Relaxed structures: Hf2Zr2Nb3N7

Films of Hf2Zr2Nb3N7 were cut with (001) or (100) faces. Each has the bulk's composition, and bare surfaces. Indices refer to the conventional cell of the ordered crystal (C2/m). The in-plane lattice was held at the bulk's, and all atoms relaxed.

Hf2Zr2Nb3N7 (C2/m), relaxed in PBEsol:
{"group": "C2/m", "cell": {"a": 9.977, "b": 4.458, "c": 7.083, "beta": 98.11}, "sites": [["Hf", "4i", 0.1434, 0.5, 0.4271], ["N", "2a", 0, 0, 0], ["N", "4i", 0.0697, 0.5, 0.7117], ["N", "4i", 0.1448, 0, 0.4271], ["N", "4i", 0.2104, 0.5, 0.1463], ["Nb", "2b", 0, 0.5, 0], ["Nb", "4i", 0.2198, 0, 0.1356], ["Zr", "4i", 0.0712, 0, 0.7241]]}

The (001) surface of Hf2Zr2Nb3N7 (C2/m), 14.0 Å film, relaxed in r2SCAN:
28
Lattice="4.4825 0 0 -2.2412 5.0277 0 0 0 26.0018" pbc="T T F"
N 0 2.085 6.508
Hf 2.241 2.009 6.629
N 2.241 0.12 7.351
Zr 0 0.14 7.556
N 2.241 2.989 8.405
Nb 0 3.305 8.449
N 0 1.129 9.374
Nb 2.241 0.944 9.544
Nb 2.241 4.068 10.346
N 0 4.014 10.567
Zr 0 1.951 11.382
N 2.241 2.03 11.538
Hf 0 4.995 12.496
N 2.241 5.026 12.492
N 0 3.021 13.51
Hf 2.241 3.052 13.506
N 2.241 0.99 14.464
Zr 0 1.068 14.62
N 2.241 4.033 15.435
Nb 0 3.979 15.656
Nb 2.241 2.075 16.457
N 0 1.89 16.628
N 2.241 0.03 17.597
Nb 2.241 4.742 17.553
Zr 0 2.88 18.445
N 2.241 2.899 18.651
Hf 2.241 1.01 19.373
N 0 0.934 19.494

The (001) surface of Hf2Zr2Nb3N7 (C2/m), 14.0 Å film, relaxed in PBEsol:
28
Lattice="4.4577 0 0 -2.2289 4.9885 0 0 0 26.0018" pbc="T T F"
N 0 2.052 6.559
Hf 2.229 1.98 6.688
N 2.229 0.088 7.41
Zr 0 0.113 7.596
N 2.229 2.959 8.474
Nb 0 3.234 8.47
N 0 1.089 9.429
Nb 2.229 0.943 9.565
Nb 2.229 4.02 10.397
N 0 3.995 10.55
Zr 0 1.965 11.424
N 2.229 2.016 11.524
Hf 0 4.965 12.502
N 2.229 4.981 12.48
N 0 3.003 13.521
Hf 2.229 3.019 13.5
N 2.229 0.98 14.478
Zr 0 1.03 14.577
N 2.229 3.989 15.452
Nb 0 3.965 15.604
Nb 2.229 2.052 16.437
N 0 1.907 16.573
N 2.229 0.037 17.527
Nb 2.229 4.751 17.532
Zr 0 2.882 18.406
N 2.229 2.908 18.592
Hf 2.229 1.016 19.313
N 0 0.944 19.443

The (100) surface of Hf2Zr2Nb3N7 (C2/m), 9.9 Å film, relaxed in r2SCAN:
28
Lattice="7.153 0 0 0 4.4825 0 0 0 22.2827" pbc="T T F"
N 1.552 0 6.556
Nb 1.558 2.241 6.854
N 3.616 2.241 7.141
Hf 3.556 0 7.33
N 5.671 0 7.942
Zr 5.671 2.241 7.994
Nb 0.576 0 8.424
N 0.632 2.241 8.758
N 2.926 0 9.314
Zr 2.769 2.241 9.412
Hf 5.057 0 10.14
N 5.04 2.241 10.064
N 0.007 0 10.652
Nb 0.074 2.241 10.919
Nb 2.058 0 11.364
N 2.124 2.241 11.631
Hf 4.228 2.241 12.143
N 4.244 0 12.219
Zr 6.515 0 12.871
N 6.358 2.241 12.969
N 1.499 0 13.525
Nb 1.555 2.241 13.858
Zr 3.614 0 14.289
N 3.613 2.241 14.34
Hf 5.728 2.241 14.953
N 5.668 0 15.142
Nb 0.573 0 15.428
N 0.579 2.241 15.727

The (100) surface of Hf2Zr2Nb3N7 (C2/m), 9.9 Å film, relaxed in PBEsol:
28
Lattice="7.0828 0 0 0 4.4577 0 0 0 22.2827" pbc="T T F"
N 1.505 0 6.574
Nb 1.543 2.229 6.866
N 3.567 2.229 7.165
Hf 3.514 0 7.368
N 5.635 0 7.944
Zr 5.609 2.229 8.026
Nb 0.593 0 8.496
N 0.643 2.229 8.75
N 2.859 0 9.345
Zr 2.763 2.229 9.432
Hf 4.99 0 10.134
N 4.994 2.229 10.074
N 0.013 0 10.681
Nb 0.046 2.229 10.893
Nb 2.064 0 11.39
N 2.098 2.229 11.602
Hf 4.203 2.229 12.149
N 4.199 0 12.209
Zr 6.43 0 12.851
N 6.334 2.229 12.938
N 1.467 0 13.532
Nb 1.517 2.229 13.787
Zr 3.585 0 14.256
N 3.559 2.229 14.339
Hf 5.679 2.229 14.915
N 5.627 0 15.118
Nb 0.568 0 15.417
N 0.605 2.229 15.708
